Relaxed structures: Pt3LiPd

The Li and Pd atoms of Pt3LiPd were arranged in different patterns on the sites that they share. All patterns used one cell of 10 atoms with 4 of these sites, and the atoms and the lattice relaxed.

Pt3LiPd (Cm), relaxed in PBEsol (VASP):
{"group": "Cm", "cell": {"a": 4.689, "b": 2.713, "c": 11.404, "beta": 97.85}, "sites": [["Li", "2a", 0.3987, 0, 0.191], ["Pd", "2a", 0.099, 0.5, 0.7947], ["Pt", "2a", 0.0019, 0, 0.0013], ["Pt", "2a", 0.1989, 0, 0.5915], ["Pt", "2a", 0.2955, 0.5, 0.3811]]}
